Tetragonal Hf3S from first principles

Hf3S was built from Zr3Te (I-4) by replacing Zr by Hf, then replacing Te by S.

Method
Our DFT code relaxed the cell in r2SCAN, with our DFT code's soft PAW datasets, plane waves to 500 eV, Gaussian smearing of 0.1 eV. That geometry also served for AM05 (VASP). A copy was also relaxed with the hybrid HSE06 (our DFT code) and PBEsol (our DFT code).

Computing times, on virtual CPUs of a shared AMD EPYC server
Method | k-points | One run
r2SCAN (our DFT code) | 6×6×6 | 3.7 min on 2 CPUs
r2SCAN (VASP) | 6×6×6 | not given
PBEsol (our DFT code) | 6×6×6 | 2.5 min on 2 CPUs
AM05 (VASP) | 6×6×6 | not given
HSE06 (our DFT code) | 6×6×6 | 2.9 min on 16 CPUs
One run is the wall time to compute the 16-atom cell from scratch, at fixed geometry with those k-points, plus any analysis of its bands, orbitals and charges, which differs between methods.

The formation energy's elemental references include the S8 molecule. HSE06 tends to make a metal's bands too wide and its moments too large, so a GGA is often nearer to measurement. The density of states is a broadened average over interpolated bands, and can be 20% or more from the value at the Fermi level itself.

Structure
The crystal is tetragonal (I-4). Its primitive cell in extended XYZ format, in Å:
16
Lattice="-5.3736 5.3736 2.595 5.3736 -5.3736 2.595 5.3736 5.3736 -2.595" pbc="T T T"
Hf 1.473 0.211 3.994
Hf -0.211 1.473 1.196
Hf 3.9 5.162 1.399
Hf 5.585 3.9 -1.399
Hf 6.492 0.932 -0.126
Hf 4.441 1.119 2.721
Hf -1.119 4.441 2.469
Hf 0.932 4.255 0.126
Hf 2.317 7.319 -0.068
Hf 3.428 2.317 0.068
Hf 3.056 -1.946 2.527
Hf 1.946 3.056 2.663
S 2.26 0.405 1.433
S -0.405 2.26 3.757
S 3.113 4.969 -1.162
S 5.779 3.113 1.162

Properties
Formation energy (eV/atom): r2SCAN gives −0.762, HSE06 gives −0.734, PBEsol gives −0.783
Volume per atom (Å³): r2SCAN gives 18.73, HSE06 gives 18.89, PBEsol gives 18.20
Density of states within 0.4 eV of E_F (states/eV per atom): r2SCAN gives 0.61, HSE06 gives 0.47, PBEsol gives 0.69, AM05 gives 0.69

It has no band gap in r2SCAN, and the states at the Fermi level are mainly Hf d. It has none in HSE06 either.

Stability
The machine-learned potential SevenNet-l3i5 relaxes the crystal into a higher symmetry, or very nearly so.